Relaxed structures from a DFT study of Mg on Ga's site in GaN (P63mc)

They can include metastable forms and reference structures, such as a clean host or a free molecule. Learned potentials proposed many of the starting structures, and made any amorphous part.

A periodic cell (Ga35MgN36, charge -1), relaxed in r2SCAN:
72
Lattice="9.5516 0 0 4.7758 8.2719 0 0 0 10.3689" pbc="T T T"
N 4.779 4.597 1.947
N 9.554 7.353 1.944
N 12.736 7.353 1.95
N 3.186 1.838 1.95
N 6.369 1.838 1.95
N 9.554 1.839 2.021
N 7.962 4.597 1.95
N 11.145 4.596 1.951
N 6.371 7.354 1.95
Ga 1.579 0.929 2.589
Ga 4.777 0.921 2.579
Ga 7.976 0.929 2.588
Ga 3.184 3.676 2.579
Ga 6.373 3.676 2.579
Ga 9.553 3.661 2.59
Ga 4.778 6.439 2.579
Ga 7.961 6.434 2.58
Ga 11.146 6.433 2.58
N 4.782 0.921 4.536
N 3.191 3.681 4.536
N 6.372 3.68 4.536
N 4.782 6.436 4.536
N 7.967 6.438 4.537
N 11.148 6.439 4.537
N 1.604 0.92 4.553
N 7.959 0.919 4.551
N 9.558 3.687 4.554
Ga 3.191 1.842 5.18
Ga 6.372 1.842 5.18
Ga 9.557 1.842 5.184
Ga 4.782 4.599 5.179
Ga 7.965 4.601 5.18
Ga 11.15 4.601 5.18
Ga 6.374 7.356 5.18
Ga 9.557 7.357 5.181
Ga 12.74 7.356 5.18
N 3.192 1.843 7.125
N 6.364 1.843 7.125
N 9.553 1.838 7.137
N 4.778 4.596 7.131
N 7.957 4.598 7.126
N 11.152 4.599 7.125
N 6.369 7.348 7.125
N 12.738 7.346 7.125
N 9.554 7.353 7.134
Ga 1.601 0.917 7.787
Ga 4.778 0.923 7.779
Ga 7.954 0.915 7.786
Ga 3.184 3.676 7.776
Ga 6.372 3.677 7.775
Ga 9.555 3.685 7.788
Ga 4.778 6.436 7.775
Ga 7.959 6.433 7.779
Ga 11.148 6.433 7.78
N 1.663 0.889 9.699
N 4.782 0.926 9.726
N 7.903 0.888 9.699
N 3.193 3.683 9.727
N 6.374 3.682 9.727
N 9.56 3.755 9.7
N 4.782 6.438 9.727
N 7.965 6.437 9.726
N 11.152 6.437 9.727
Ga 3.182 1.831 10.356
Ga 6.383 1.83 10.356
Mg 9.557 1.842 10.351
Ga 4.783 4.601 10.36
Ga 7.982 4.6 10.356
Ga 11.135 4.599 10.356
Ga 6.381 7.372 10.356
Ga 9.558 7.357 10.353
Ga 12.735 7.372 10.356

A periodic cell (Ga35MgN36, charge +1), relaxed in r2SCAN:
72
Lattice="9.5516 0 0 4.7758 8.2719 0 0 0 10.3689" pbc="T T T"
Ga 6.475 1.917 0.176
Ga 12.856 7.408 0.176
N 8.318 1.128 0.315
N 9.2 1.634 1.667
N 3.079 1.809 1.923
N 11.068 4.518 1.923
N 4.72 4.562 1.936
N 7.877 4.582 1.923
N 6.314 7.287 1.922
N 9.506 7.326 1.944
N 6.231 1.833 2.092
N 12.663 7.237 2.093
Ga 1.482 0.841 2.466
Ga 9.43 3.619 2.466
Ga 4.656 0.877 2.613
Ga 3.131 3.645 2.574
Ga 6.297 3.68 2.62
Ga 11.048 6.349 2.612
Ga 4.744 6.37 2.62
Ga 7.923 6.412 2.578
Ga 7.762 0.805 2.695
N 1.539 0.912 4.45
N 9.518 3.636 4.452
N 3.167 3.667 4.523
N 7.947 6.427 4.526
N 4.729 0.892 4.556
N 7.922 0.898 4.634
N 6.337 3.683 4.559
N 4.765 6.405 4.558
N 11.096 6.409 4.554
Ga 3.149 1.833 5.145
Ga 9.556 1.842 5.142
Ga 7.938 4.59 5.147
Ga 11.12 4.57 5.145
Ga 6.352 7.339 5.147
Ga 6.293 1.855 5.152
Ga 4.751 4.582 5.207
Ga 9.526 7.339 5.205
Ga 12.711 7.281 5.151
N 3.226 1.848 7.096
N 6.375 1.864 7.132
N 7.961 4.609 7.093
N 11.175 4.625 7.095
N 6.38 7.348 7.092
N 12.762 7.346 7.131
N 9.611 1.873 7.159
N 4.789 4.602 7.152
N 9.575 7.365 7.156
Ga 7.989 0.936 7.354
Ga 1.685 0.886 7.749
Ga 9.57 3.774 7.748
Ga 4.805 0.929 7.799
Ga 3.192 3.681 7.761
Ga 6.388 3.697 7.788
Ga 4.804 6.441 7.787
Ga 7.975 6.443 7.766
Ga 11.167 6.453 7.8
N 1.843 0.861 9.646
N 9.625 3.926 9.645
N 3.226 3.701 9.713
N 6.423 3.69 9.738
N 4.815 6.476 9.737
N 8.016 6.468 9.709
N 4.961 0.964 9.753
N 11.272 6.571 9.755
Mg 9.9 2.041 10.065
Ga 3.309 1.851 10.342
Ga 8.003 4.645 10.338
Ga 11.216 4.698 10.342
Ga 6.43 7.368 10.337
Ga 4.812 4.617 10.356
Ga 9.603 7.384 10.363

A periodic cell (Ga35MgN36, atomic moments summing to 0.8 μB), relaxed in r2SCAN:
72
Lattice="9.5516 0 0 4.7758 8.2719 0 0 0 10.3689" pbc="T T T"
Ga 3.19 1.842 0.001
Ga 6.387 1.846 0.003
Ga 4.792 4.604 0.001
Ga 12.75 7.364 0.002
N 9.56 7.355 1.949
N 3.191 1.839 1.954
N 6.373 1.839 1.954
N 9.556 1.838 2.02
N 4.783 4.597 1.95
N 7.968 4.599 1.952
N 11.151 4.597 1.953
N 6.377 7.354 1.952
N 12.742 7.353 1.954
Ga 1.583 0.925 2.596
Ga 4.781 0.919 2.59
Ga 7.978 0.926 2.598
Ga 3.188 3.677 2.588
Ga 6.377 3.678 2.587
Ga 9.555 3.66 2.595
Ga 4.784 6.436 2.587
Ga 7.965 6.434 2.588
Ga 11.149 6.433 2.59
N 4.786 0.923 4.542
N 3.196 3.682 4.54
N 6.377 3.682 4.54
N 4.786 6.437 4.539
N 7.972 6.439 4.541
N 11.153 6.439 4.542
N 1.608 0.921 4.556
N 7.964 0.92 4.557
N 9.562 3.688 4.555
Ga 3.196 1.845 5.182
Ga 6.378 1.845 5.182
Ga 9.564 1.845 5.182
Ga 4.787 4.601 5.182
Ga 7.97 4.602 5.182
Ga 11.155 4.601 5.182
Ga 6.38 7.357 5.182
Ga 9.562 7.358 5.184
Ga 12.747 7.356 5.182
N 3.196 1.843 7.129
N 6.367 1.843 7.129
N 9.558 1.838 7.14
N 4.782 4.595 7.135
N 7.96 4.599 7.127
N 11.157 4.598 7.129
N 6.374 7.345 7.127
N 12.742 7.344 7.129
N 9.559 7.353 7.137
Ga 1.606 0.91 7.781
Ga 4.781 0.92 7.777
Ga 7.956 0.912 7.774
Ga 3.189 3.676 7.777
Ga 6.375 3.678 7.775
Ga 9.555 3.687 7.783
Ga 4.783 6.434 7.775
Ga 7.963 6.432 7.778
Ga 11.15 6.431 7.778
N 1.674 0.886 9.696
N 4.789 0.926 9.727
N 7.897 0.881 9.694
N 3.199 3.684 9.729
N 6.381 3.684 9.728
N 9.565 3.759 9.696
N 4.79 6.439 9.728
N 7.973 6.44 9.727
N 11.157 6.439 9.728
Mg 9.571 1.849 10.36
Ga 7.991 4.606 10.364
Ga 11.148 4.599 10.368
Ga 6.393 7.371 10.365
Ga 9.565 7.359 10.366

A periodic cell (Ga69MgN70, charge -1), relaxed in r2SCAN:
140
Lattice="9.5516 5.5146 -5.1844 3.1839 11.0292 5.1844 11.1435 -2.7573 5.1844" pbc="T T T"
N 7.957 4.593 -3.228
N 11.145 4.593 -3.228
N 9.55 7.353 -3.156
Ga 6.37 3.678 -2.591
Ga 9.551 3.682 -2.596
Ga 7.971 6.442 -2.591
Ga 11.129 6.442 -2.591
N 1.667 0.878 -0.663
N 6.367 3.674 -0.635
N 9.55 3.677 -0.64
N 12.73 3.676 -0.641
N 15.898 3.676 -0.637
N 7.952 6.429 -0.625
N 11.152 6.429 -0.624
N 14.327 6.434 -0.633
N 9.552 9.2 -0.624
N 12.733 9.19 -0.635
N 11.145 11.947 -0.633
Ga 3.183 1.825 -0.005
Ga 6.376 1.838 0.006
Ga 9.554 1.84 -0.002
Ga 12.739 1.84 -0.002
Ga 4.772 4.594 0.002
Ga 7.957 4.596 0
Ga 11.142 4.595 0.001
Ga 14.319 4.595 0.003
Ga 17.513 4.583 -0.005
Ga 6.366 7.351 0
Ga 9.552 7.353 -0.012
Ga 12.734 7.351 0.005
Ga 15.924 7.351 0.001
Ga 7.958 10.109 0.001
Ga 11.142 10.11 0.005
Ga 14.324 10.108 0.001
Ga 12.736 12.872 0.002
N 9.547 1.842 1.944
N 12.743 1.844 1.944
N 4.775 -0.918 1.954
N 3.187 1.838 1.958
N 6.368 1.84 1.959
N 15.921 1.84 1.955
N 1.593 4.6 1.958
N 4.776 4.596 1.957
N 7.958 4.596 1.955
N 11.143 4.594 1.956
N 14.326 4.599 1.955
N 17.506 4.596 1.957
N 6.366 7.353 1.955
N 9.552 7.354 1.951
N 12.737 7.356 1.959
N 15.919 7.357 1.955
N 19.101 7.357 1.956
N 7.958 10.112 1.956
N 11.146 10.111 1.96
N 14.327 10.111 1.954
N 17.509 10.113 1.954
N 9.553 12.866 1.955
N 12.738 12.867 1.955
N 15.92 12.866 1.955
Ga 4.772 0.921 2.596
Ga 7.963 0.919 2.597
Ga 11.146 0.934 2.61
Ga 14.327 0.92 2.595
Ga 3.178 3.674 2.591
Ga 6.367 3.677 2.595
Ga 9.55 3.674 2.596
Ga 12.737 3.676 2.598
Ga 15.921 3.679 2.594
Ga 4.775 6.435 2.596
Ga 7.96 6.435 2.589
Ga 11.143 6.433 2.591
Ga 14.329 6.435 2.595
Ga 17.515 6.432 2.588
Ga 20.695 6.419 2.594
Ga 6.364 9.193 2.596
Ga 9.55 9.191 2.591
Ga 12.738 9.193 2.6
Ga 15.919 9.193 2.596
Ga 19.104 9.188 2.59
Ga 14.328 11.948 2.596
Ga 7.959 11.951 2.599
Ga 11.145 11.951 2.595
Ga 17.514 11.951 2.593
Ga 15.917 14.709 2.59
N 9.479 -1.881 4.522
N 7.958 0.921 4.549
N 14.33 0.92 4.548
N 11.146 1.003 4.522
N 6.366 3.678 4.549
N 9.543 3.693 4.547
N 12.747 3.696 4.549
N 15.918 3.677 4.549
N 4.777 6.431 4.549
N 7.963 6.435 4.545
N 11.145 6.437 4.544
N 14.332 6.439 4.545
N 17.512 6.431 4.545
N 3.185 9.189 4.549
N 6.379 9.174 4.548
N 9.555 9.19 4.544
N 12.74 9.193 4.55
N 15.921 9.194 4.546
N 19.101 9.186 4.544
N 7.983 11.948 4.549
N 11.151 11.948 4.545
N 14.331 11.947 4.546
N 17.512 11.948 4.542
N 20.684 11.93 4.548
Mg 11.144 -0.919 5.172
Ga 9.566 1.842 5.179
Ga 12.723 1.845 5.18
Ga 7.959 4.6 5.185
Ga 11.145 4.596 5.184
Ga 14.331 4.604 5.19
Ga 6.371 7.35 5.186
Ga 9.555 7.354 5.186
Ga 12.738 7.354 5.186
Ga 15.922 7.355 5.183
Ga 4.787 10.121 5.179
Ga 7.961 10.112 5.184
Ga 11.145 10.112 5.186
Ga 14.331 10.112 5.202
Ga 17.515 10.112 5.182
Ga 20.69 10.104 5.188
Ga 19.103 12.868 5.185
Ga 22.277 12.876 5.18
N 11.143 4.595 7.138
N 14.328 4.597 7.143
N 12.735 7.347 7.131
N 15.919 7.348 7.129
N 9.553 7.355 7.139
N 11.137 10.114 7.131
N 14.329 10.112 7.15
N 17.52 10.115 7.129
Ga 12.735 3.674 7.781
Ga 11.146 6.433 7.783
Ga 14.328 6.439 7.782
Ga 9.551 9.195 7.783
Ga 12.728 9.188 7.795
Ga 15.932 9.188 7.795

A periodic cell (Ga69MgN70, atomic moments summing to 0.8 μB), relaxed in r2SCAN:
140
Lattice="9.5516 5.5146 -5.1844 3.1839 11.0292 5.1844 11.1435 -2.7573 5.1844" pbc="T T T"
N 7.958 4.594 -3.228
N 11.146 4.594 -3.228
N 9.55 7.354 -3.158
Ga 6.368 3.678 -2.588
Ga 9.551 3.681 -2.594
Ga 7.969 6.442 -2.588
Ga 11.128 6.442 -2.588
N 1.668 0.878 -0.664
N 6.369 3.674 -0.635
N 9.551 3.677 -0.64
N 12.733 3.675 -0.64
N 15.901 3.676 -0.636
N 7.953 6.429 -0.626
N 11.152 6.428 -0.625
N 14.328 6.434 -0.633
N 9.552 9.201 -0.625
N 12.734 9.19 -0.635
N 11.146 11.948 -0.633
Ga 3.188 1.824 -0.001
Ga 6.379 1.837 0.007
Ga 9.555 1.838 -0.003
Ga 12.741 1.839 -0.003
Ga 4.776 4.592 0.005
Ga 7.959 4.595 0.002
Ga 11.144 4.594 0.002
Ga 14.321 4.595 0.004
Ga 17.514 4.586 -0.002
Ga 6.369 7.351 0.003
Ga 9.554 7.353 -0.01
Ga 12.736 7.351 0.006
Ga 15.924 7.352 0.002
Ga 7.96 10.11 0.003
Ga 11.144 10.109 0.006
Ga 14.326 10.108 0.002
Ga 12.74 12.871 0.003
N 9.546 1.843 1.944
N 12.743 1.844 1.944
N 4.776 -0.918 1.954
N 3.187 1.838 1.958
N 6.368 1.84 1.959
N 15.92 1.84 1.956
N 1.593 4.599 1.959
N 4.775 4.596 1.958
N 7.958 4.596 1.955
N 11.143 4.593 1.956
N 14.326 4.598 1.956
N 17.506 4.596 1.956
N 6.366 7.353 1.956
N 9.553 7.354 1.95
N 12.737 7.356 1.959
N 15.918 7.356 1.955
N 19.101 7.357 1.956
N 7.957 10.112 1.956
N 11.146 10.112 1.959
N 14.327 10.111 1.954
N 17.51 10.113 1.955
N 9.553 12.867 1.955
N 12.738 12.867 1.955
N 15.921 12.866 1.955
Ga 4.772 0.92 2.598
Ga 7.962 0.919 2.597
Ga 11.143 0.935 2.606
Ga 14.325 0.919 2.596
Ga 3.179 3.674 2.595
Ga 6.367 3.677 2.597
Ga 9.549 3.676 2.596
Ga 12.735 3.676 2.599
Ga 15.919 3.679 2.596
Ga 4.775 6.435 2.598
Ga 7.96 6.436 2.59
Ga 11.142 6.434 2.591
Ga 14.328 6.435 2.595
Ga 17.512 6.434 2.59
Ga 20.691 6.42 2.597
Ga 6.365 9.193 2.598
Ga 9.55 9.192 2.592
Ga 12.737 9.194 2.599
Ga 15.918 9.194 2.596
Ga 19.103 9.191 2.591
Ga 14.328 11.948 2.596
Ga 7.958 11.951 2.6
Ga 11.145 11.951 2.596
Ga 17.514 11.951 2.593
Ga 15.918 14.709 2.591
N 9.477 -1.881 4.519
N 7.96 0.921 4.549
N 14.331 0.919 4.548
N 11.146 1.006 4.519
N 6.367 3.678 4.55
N 9.544 3.693 4.547
N 12.747 3.691 4.55
N 15.919 3.676 4.55
N 4.778 6.431 4.55
N 7.964 6.434 4.545
N 11.147 6.435 4.544
N 14.332 6.436 4.544
N 17.513 6.432 4.544
N 3.187 9.19 4.549
N 6.38 9.174 4.548
N 9.557 9.189 4.544
N 12.741 9.192 4.549
N 15.922 9.192 4.546
N 19.103 9.188 4.544
N 7.983 11.948 4.549
N 11.151 11.948 4.544
N 14.332 11.946 4.546
N 17.514 11.948 4.542
N 20.688 11.934 4.548
Mg 11.151 -0.919 5.174
Ga 9.567 1.844 5.182
Ga 12.73 1.841 5.186
Ga 7.959 4.6 5.186
Ga 11.146 4.595 5.185
Ga 14.334 4.601 5.192
Ga 6.373 7.349 5.186
Ga 9.556 7.354 5.186
Ga 12.739 7.352 5.185
Ga 15.923 7.353 5.183
Ga 4.792 10.12 5.181
Ga 7.964 10.11 5.185
Ga 11.146 10.111 5.184
Ga 14.332 10.111 5.2
Ga 17.516 10.112 5.183
Ga 20.694 10.104 5.189
Ga 19.105 12.868 5.186
Ga 22.284 12.874 5.184
N 11.144 4.596 7.139
N 14.328 4.597 7.144
N 12.735 7.348 7.13
N 15.919 7.348 7.129
N 9.554 7.355 7.139
N 11.138 10.114 7.13
N 14.329 10.112 7.149
N 17.519 10.115 7.129
Ga 12.733 3.676 7.783
Ga 11.145 6.435 7.783
Ga 14.327 6.439 7.783
Ga 9.551 9.195 7.782
Ga 12.725 9.189 7.791
Ga 15.931 9.186 7.794

A periodic cell (Ga35MgN36, net moment 1 μB), relaxed in HSE06:
72
Lattice="9.5516 0 0 4.7758 8.2719 0 0 0 10.3689" pbc="T T T"
Ga 3.191 1.849 0.003
Ga 6.38 1.858 0.011
Ga 4.792 4.605 0.002
Ga 11.15 4.598 0
Ga 6.395 7.366 0
Ga 12.754 7.351 0.009
N 9.56 7.356 1.948
N 3.19 1.839 1.953
N 6.374 1.84 1.956
N 9.554 1.837 2.027
N 4.783 4.597 1.95
N 7.968 4.598 1.953
N 11.15 4.597 1.952
N 6.377 7.355 1.954
N 12.742 7.354 1.956
Ga 1.583 0.925 2.601
Ga 4.78 0.919 2.592
Ga 7.977 0.925 2.607
Ga 3.188 3.677 2.588
Ga 6.377 3.68 2.59
Ga 9.556 3.661 2.6
Ga 4.785 6.436 2.59
Ga 7.966 6.434 2.59
Ga 11.149 6.432 2.591
N 4.788 0.923 4.544
N 3.197 3.682 4.54
N 6.379 3.683 4.542
N 4.789 6.438 4.542
N 7.974 6.44 4.542
N 11.154 6.44 4.542
N 1.61 0.921 4.561
N 7.963 0.92 4.565
N 9.563 3.688 4.56
Ga 3.197 1.845 5.178
Ga 6.376 1.846 5.18
Ga 9.564 1.844 5.182
Ga 4.788 4.601 5.178
Ga 7.971 4.604 5.179
Ga 11.157 4.602 5.178
Ga 6.382 7.356 5.18
Ga 9.563 7.357 5.18
Ga 12.748 7.353 5.18
N 3.196 1.844 7.128
N 6.365 1.845 7.132
N 9.557 1.838 7.146
N 4.781 4.595 7.134
N 7.959 4.598 7.127
N 11.157 4.597 7.127
N 6.374 7.345 7.128
N 12.743 7.342 7.131
N 9.558 7.353 7.136
Ga 1.609 0.909 7.774
Ga 4.779 0.919 7.768
Ga 7.954 0.911 7.76
Ga 3.189 3.678 7.773
Ga 6.374 3.681 7.771
Ga 9.556 3.692 7.779
Ga 4.785 6.431 7.77
Ga 7.964 6.431 7.774
Ga 11.149 6.429 7.77
N 1.68 0.879 9.691
N 4.79 0.923 9.723
N 7.878 0.87 9.688
N 3.2 3.685 9.727
N 6.381 3.686 9.726
N 9.563 3.765 9.693
N 4.792 6.44 9.726
N 7.975 6.441 9.725
N 11.157 6.441 9.723
Mg 9.573 1.853 10.365
Ga 7.989 4.61 10.367
Ga 9.564 7.357 10.368

A periodic cell (Ga35MgN36, charge -1), relaxed in HSE06:
72
Lattice="9.5516 0 0 4.7758 8.2719 0 0 0 10.3689" pbc="T T T"
N 4.779 4.597 1.947
N 9.554 7.353 1.944
N 12.736 7.353 1.95
N 3.186 1.838 1.95
N 6.369 1.838 1.95
N 9.554 1.839 2.021
N 7.962 4.597 1.95
N 11.145 4.596 1.951
N 6.371 7.354 1.95
Ga 1.579 0.929 2.589
Ga 4.777 0.921 2.579
Ga 7.976 0.929 2.588
Ga 3.184 3.676 2.579
Ga 6.373 3.676 2.579
Ga 9.553 3.661 2.59
Ga 4.778 6.439 2.579
Ga 7.961 6.434 2.58
Ga 11.146 6.433 2.58
N 4.782 0.921 4.536
N 3.191 3.681 4.536
N 6.372 3.68 4.536
N 4.782 6.436 4.536
N 7.967 6.438 4.537
N 11.148 6.439 4.537
N 1.604 0.92 4.553
N 7.959 0.919 4.551
N 9.558 3.687 4.554
Ga 3.191 1.842 5.18
Ga 6.372 1.842 5.18
Ga 9.557 1.842 5.184
Ga 4.782 4.599 5.179
Ga 7.965 4.601 5.18
Ga 11.15 4.601 5.18
Ga 6.374 7.356 5.18
Ga 9.557 7.357 5.181
Ga 12.74 7.356 5.18
N 3.192 1.843 7.125
N 6.364 1.843 7.125
N 9.553 1.838 7.137
N 4.778 4.596 7.131
N 7.957 4.598 7.126
N 11.152 4.599 7.125
N 6.369 7.348 7.125
N 12.738 7.346 7.125
N 9.554 7.353 7.134
Ga 1.601 0.917 7.787
Ga 4.778 0.923 7.779
Ga 7.954 0.915 7.786
Ga 3.184 3.676 7.776
Ga 6.372 3.677 7.775
Ga 9.555 3.685 7.788
Ga 4.778 6.436 7.775
Ga 7.959 6.433 7.779
Ga 11.148 6.433 7.78
N 1.663 0.889 9.699
N 4.782 0.926 9.726
N 7.903 0.888 9.699
N 3.193 3.683 9.727
N 6.374 3.682 9.727
N 9.56 3.755 9.7
N 4.782 6.438 9.727
N 7.965 6.437 9.726
N 11.152 6.437 9.727
Ga 3.182 1.831 10.356
Ga 6.383 1.83 10.356
Mg 9.557 1.842 10.351
Ga 4.783 4.601 10.36
Ga 7.982 4.6 10.356
Ga 11.135 4.599 10.356
Ga 6.381 7.372 10.356
Ga 9.558 7.357 10.353
Ga 12.735 7.372 10.356

A periodic cell (Ga35MgN36, net moment 1 μB), relaxed in HSE06:
72
Lattice="9.5516 0 0 4.7758 8.2719 0 0 0 10.3689" pbc="T T T"
N 3.193 1.841 1.943
N 6.366 1.842 1.945
N 4.776 4.595 1.948
N 7.96 4.599 1.948
N 11.149 4.6 1.945
N 6.371 7.35 1.945
N 9.553 7.354 1.939
N 12.739 7.35 1.945
N 9.553 1.842 2.123
Ga 1.64 0.897 2.587
Ga 4.78 0.918 2.579
Ga 7.919 0.897 2.595
Ga 3.185 3.678 2.582
Ga 6.369 3.679 2.583
Ga 9.555 3.726 2.6
Ga 4.779 6.433 2.581
Ga 7.964 6.436 2.58
Ga 11.145 6.437 2.579
N 1.599 0.924 4.544
N 4.782 0.923 4.532
N 3.193 3.685 4.535
N 6.373 3.684 4.537
N 4.783 6.437 4.535
N 7.968 6.441 4.534
N 11.149 6.441 4.533
N 7.965 0.924 4.551
N 9.558 3.687 4.554
Ga 6.366 1.849 5.179
Ga 9.558 1.846 5.191
Ga 3.199 1.85 5.176
Ga 4.783 4.601 5.182
Ga 7.958 4.606 5.183
Ga 11.158 4.606 5.18
Ga 6.373 7.348 5.178
Ga 12.742 7.348 5.178
Ga 9.559 7.359 5.177
N 3.188 1.842 7.121
N 6.366 1.84 7.124
N 9.555 1.838 7.144
N 4.779 4.597 7.133
N 7.957 4.598 7.128
N 11.148 4.596 7.125
N 6.37 7.348 7.121
N 9.554 7.354 7.128
N 12.737 7.351 7.122
Ga 1.608 0.912 7.782
Ga 4.777 0.92 7.771
Ga 7.951 0.913 7.784
Ga 3.186 3.677 7.773
Ga 6.371 3.675 7.774
Ga 9.553 3.688 7.784
Ga 4.777 6.438 7.772
Ga 7.963 6.435 7.774
Ga 11.145 6.433 7.772
N 1.671 0.882 9.707
N 4.783 0.925 9.719
N 7.896 0.883 9.711
N 3.193 3.682 9.725
N 6.373 3.682 9.726
N 9.558 3.761 9.714
N 4.782 6.438 9.724
N 7.965 6.436 9.721
N 11.15 6.436 9.72
Ga 3.192 1.833 10.347
Ga 6.372 1.834 10.349
Mg 9.559 1.835 10.263
Ga 6.383 7.359 10.348
Ga 9.557 7.357 10.347
Ga 12.731 7.359 10.349
Ga 4.782 4.601 10.359
Ga 7.972 4.605 10.352
Ga 11.143 4.605 10.35

A periodic cell (Ga35MgN36, charge +1), relaxed in HSE06:
72
Lattice="9.5516 0 0 4.7758 8.2719 0 0 0 10.3689" pbc="T T T"
Ga 6.47 1.916 0.182
Ga 12.852 7.403 0.182
N 8.309 1.122 0.318
N 9.2 1.633 1.673
N 3.078 1.808 1.92
N 11.066 4.518 1.92
N 4.718 4.562 1.94
N 7.88 4.582 1.923
N 6.316 7.289 1.922
N 9.51 7.329 1.945
N 6.232 1.833 2.098
N 12.664 7.237 2.098
Ga 1.491 0.838 2.469
Ga 9.432 3.627 2.469
Ga 4.655 0.881 2.613
Ga 3.126 3.643 2.57
Ga 6.298 3.682 2.619
Ga 11.051 6.348 2.612
Ga 4.746 6.37 2.619
Ga 7.925 6.413 2.573
Ga 7.766 0.807 2.692
N 1.541 0.91 4.448
N 9.517 3.639 4.45
N 3.167 3.668 4.522
N 7.945 6.427 4.523
N 4.727 0.893 4.556
N 7.923 0.899 4.636
N 6.339 3.687 4.559
N 4.769 6.405 4.558
N 11.095 6.407 4.555
Ga 3.147 1.833 5.148
Ga 9.562 1.845 5.134
Ga 6.291 1.857 5.148
Ga 11.12 4.569 5.148
Ga 12.712 7.278 5.147
Ga 4.751 4.582 5.209
Ga 7.941 4.592 5.154
Ga 6.354 7.341 5.153
Ga 9.524 7.338 5.205
N 3.23 1.851 7.097
N 6.379 1.862 7.13
N 7.959 4.61 7.098
N 11.179 4.628 7.097
N 6.38 7.345 7.097
N 12.762 7.35 7.129
N 9.608 1.871 7.154
N 4.791 4.603 7.155
N 9.577 7.367 7.155
Ga 7.991 0.937 7.343
Ga 1.687 0.888 7.738
Ga 9.572 3.775 7.739
Ga 4.808 0.93 7.799
Ga 3.194 3.682 7.763
Ga 6.389 3.696 7.791
Ga 4.803 6.442 7.791
Ga 7.979 6.445 7.768
Ga 11.169 6.456 7.8
N 1.838 0.861 9.637
N 9.623 3.921 9.637
N 3.224 3.699 9.716
N 6.42 3.687 9.743
N 4.81 6.475 9.742
N 8.015 6.467 9.711
N 4.96 0.964 9.754
N 11.273 6.57 9.755
Mg 9.888 2.034 10.068
Ga 3.304 1.847 10.338
Ga 8.003 4.642 10.335
Ga 11.211 4.696 10.338
Ga 6.428 7.368 10.334
Ga 4.809 4.616 10.359
Ga 9.605 7.385 10.362

A periodic cell (Ga35MgN36, net moment 1 μB), relaxed in DD-RSH-CAM:
72
Lattice="9.5516 0 0 4.7758 8.2719 0 0 0 10.3689" pbc="T T T"
Ga 3.185 1.845 0
Ga 6.348 1.894 0.034
Mg 9.601 1.875 0.015
Ga 12.76 7.302 0.027
N 9.561 7.355 1.95
N 3.187 1.839 1.952
N 6.374 1.845 1.966
N 9.547 1.834 2.028
N 4.782 4.596 1.951
N 7.968 4.6 1.956
N 11.148 4.593 1.951
N 6.378 7.353 1.956
N 12.744 7.35 1.964
Ga 1.585 0.923 2.597
Ga 4.777 0.919 2.59
Ga 7.976 0.924 2.611
Ga 3.189 3.678 2.587
Ga 6.378 3.69 2.594
Ga 9.555 3.666 2.599
Ga 4.792 6.434 2.592
Ga 7.969 6.436 2.589
Ga 11.146 6.429 2.59
N 4.787 0.923 4.542
N 3.198 3.683 4.541
N 6.379 3.686 4.545
N 4.791 6.437 4.544
N 7.975 6.441 4.543
N 11.154 6.438 4.542
N 1.61 0.921 4.559
N 7.963 0.919 4.568
N 9.563 3.689 4.561
Ga 3.196 1.845 5.177
Ga 6.371 1.849 5.171
Ga 9.566 1.845 5.174
Ga 4.786 4.6 5.181
Ga 7.971 4.605 5.182
Ga 11.157 4.6 5.18
Ga 12.747 7.347 5.172
Ga 6.383 7.355 5.181
Ga 9.563 7.357 5.179
N 3.197 1.842 7.129
N 6.367 1.846 7.127
N 9.561 1.839 7.146
N 4.782 4.595 7.139
N 7.961 4.601 7.131
N 11.157 4.597 7.131
N 6.376 7.346 7.13
N 12.745 7.341 7.127
N 9.561 7.354 7.137
Ga 7.96 0.914 7.698
Ga 1.614 0.911 7.773
Ga 4.783 0.922 7.763
Ga 3.191 3.677 7.772
Ga 6.378 3.684 7.769
Ga 9.558 3.694 7.779
Ga 4.789 6.434 7.769
Ga 7.968 6.436 7.776
Ga 11.152 6.431 7.767
N 7.832 0.842 9.666
N 1.666 0.879 9.695
N 4.808 0.923 9.724
N 3.199 3.682 9.731
N 6.384 3.693 9.73
N 9.555 3.757 9.698
N 4.797 6.439 9.73
N 7.979 6.445 9.73
N 11.162 6.446 9.727
Ga 4.788 4.603 10.368
Ga 7.988 4.617 10.365
Ga 11.144 4.592 10.363
Ga 6.398 7.362 10.367
Ga 9.566 7.355 10.366
